Relaxed structures: ZnSc2ZrN4

In ZnSc2ZrN4, every Sc atom was replaced by Ga or In. Each began in the structure of ZnSc2ZrN4, and the atoms and the lattice relaxed within its symmetry.

ZnSc2ZrN4 (I-4), relaxed in r2SCAN+D3(BJ):
{"group": "I-4", "cell": {"a": 4.828, "c": 9.563}, "sites": [["N", "8g", 0.2476, 0.2514, 0.6257], ["Sc", "2a", 0, 0, 0], ["Sc", "2c", 0, 0.5, 0.25], ["Zn", "2b", 0, 0, 0.5], ["Zr", "2d", 0, 0.5, 0.75]]}

ZnSc2ZrN4 (I-4), relaxed in PBEsol0:
{"group": "I-4", "cell": {"a": 4.808, "c": 9.533}, "sites": [["N", "8g", 0.2473, 0.7482, 0.8737], ["Sc", "2a", 0, 0, 0], ["Sc", "2c", 0, 0.5, 0.25], ["Zn", "2b", 0, 0, 0.5], ["Zr", "2d", 0, 0.5, 0.75]]}

ZnGa2ZrN4 (I-4), relaxed in PBEsol:
{"group": "I-4", "cell": {"a": 4.676, "c": 9.06}, "sites": [["Ga", "2a", 0, 0, 0], ["Ga", "2c", 0, 0.5, 0.25], ["N", "8g", 0.231, 0.2514, 0.1241], ["Zn", "2b", 0, 0, 0.5], ["Zr", "2d", 0, 0.5, 0.75]]}

ZnGa2ZrN4 (I-4), relaxed in r2SCAN:
{"group": "I-4", "cell": {"a": 4.687, "c": 9.086}, "sites": [["Ga", "2a", 0, 0, 0], ["Ga", "2c", 0, 0.5, 0.25], ["N", "8g", 0.2296, 0.251, 0.1243], ["Zn", "2b", 0, 0, 0.5], ["Zr", "2d", 0, 0.5, 0.75]]}

ZnGa2ZrN4 (I-4), relaxed in r2SCAN+D3(BJ):
{"group": "I-4", "cell": {"a": 4.674, "c": 9.048}, "sites": [["Ga", "2a", 0, 0, 0], ["Ga", "2c", 0, 0.5, 0.25], ["N", "8g", 0.2295, 0.2515, 0.1241], ["Zn", "2b", 0, 0, 0.5], ["Zr", "2d", 0, 0.5, 0.75]]}

ZnGa2ZrN4 (I-4), relaxed in PBEsol0:
{"group": "I-4", "cell": {"a": 4.653, "c": 9.017}, "sites": [["Ga", "2a", 0, 0, 0], ["Ga", "2c", 0, 0.5, 0.25], ["N", "8g", 0.2297, 0.2505, 0.1245], ["Zn", "2b", 0, 0, 0.5], ["Zr", "2d", 0, 0.5, 0.75]]}

ZnIn2ZrN4 (I-4), relaxed in PBEsol:
{"group": "I-4", "cell": {"a": 4.891, "c": 9.657}, "sites": [["In", "2a", 0, 0, 0], ["In", "2c", 0, 0.5, 0.25], ["N", "8g", 0.2332, 0.2486, 0.6245], ["Zn", "2b", 0, 0, 0.5], ["Zr", "2d", 0, 0.5, 0.75]]}

ZnIn2ZrN4 (I-4), relaxed in r2SCAN:
{"group": "I-4", "cell": {"a": 4.91, "c": 9.697}, "sites": [["In", "2a", 0, 0, 0], ["In", "2c", 0, 0.5, 0.25], ["N", "8g", 0.2342, 0.2492, 0.6247], ["Zn", "2b", 0, 0, 0.5], ["Zr", "2d", 0, 0.5, 0.75]]}

ZnIn2ZrN4 (I-4), relaxed in r2SCAN+D3(BJ):
{"group": "I-4", "cell": {"a": 4.895, "c": 9.661}, "sites": [["In", "2a", 0, 0, 0], ["In", "2c", 0, 0.5, 0.25], ["N", "8g", 0.2341, 0.2488, 0.6245], ["Zn", "2b", 0, 0, 0.5], ["Zr", "2d", 0, 0.5, 0.75]]}

ZnIn2ZrN4 (I-4), relaxed in PBEsol0:
{"group": "I-4", "cell": {"a": 4.863, "c": 9.613}, "sites": [["In", "2a", 0, 0, 0], ["In", "2c", 0, 0.5, 0.25], ["N", "8g", 0.2357, 0.2498, 0.625], ["Zn", "2b", 0, 0, 0.5], ["Zr", "2d", 0, 0.5, 0.75]]}

ZnIn2ZrN4 (I-4), held on the lattice of ZnSc2ZrN4, relaxed in HSE06:
{"group": "I-4", "cell": {"a": 4.841, "c": 9.612}, "sites": [["In", "2a", 0, 0, 0], ["In", "2c", 0, 0.5, 0.25], ["N", "8g", 0.2354, 0.2495, 0.6249], ["Zn", "2b", 0, 0, 0.5], ["Zr", "2d", 0, 0.5, 0.75]]}

ZnIn2ZrN4 (I-4), held on the lattice of ZnSc2ZrN4, relaxed in PBEsol:
{"group": "I-4", "cell": {"a": 4.816, "c": 9.542}, "sites": [["In", "2a", 0, 0, 0], ["In", "2c", 0, 0.5, 0.25], ["N", "8g", 0.2329, 0.2468, 0.6236], ["Zn", "2b", 0, 0, 0.5], ["Zr", "2d", 0, 0.5, 0.75]]}

ZnIn2ZrN4 (I-4), held on the lattice of ZnSc2ZrN4, relaxed in r2SCAN:
{"group": "I-4", "cell": {"a": 4.845, "c": 9.603}, "sites": [["In", "2a", 0, 0, 0], ["In", "2c", 0, 0.5, 0.25], ["N", "8g", 0.2339, 0.2476, 0.624], ["Zn", "2b", 0, 0, 0.5], ["Zr", "2d", 0, 0.5, 0.75]]}

ZnIn2ZrN4 (I-4), held on the lattice of ZnSc2ZrN4, relaxed in r2SCAN+D3(BJ):
{"group": "I-4", "cell": {"a": 4.828, "c": 9.564}, "sites": [["In", "2a", 0, 0, 0], ["In", "2c", 0, 0.5, 0.25], ["N", "8g", 0.2338, 0.2472, 0.6238], ["Zn", "2b", 0, 0, 0.5], ["Zr", "2d", 0, 0.5, 0.75]]}

ZnIn2ZrN4 (I-4), held on the lattice of ZnSc2ZrN4, relaxed in PBEsol0:
{"group": "I-4", "cell": {"a": 4.808, "c": 9.533}, "sites": [["In", "2a", 0, 0, 0], ["In", "2c", 0, 0.5, 0.25], ["N", "8g", 0.2353, 0.2485, 0.6244], ["Zn", "2b", 0, 0, 0.5], ["Zr", "2d", 0, 0.5, 0.75]]}
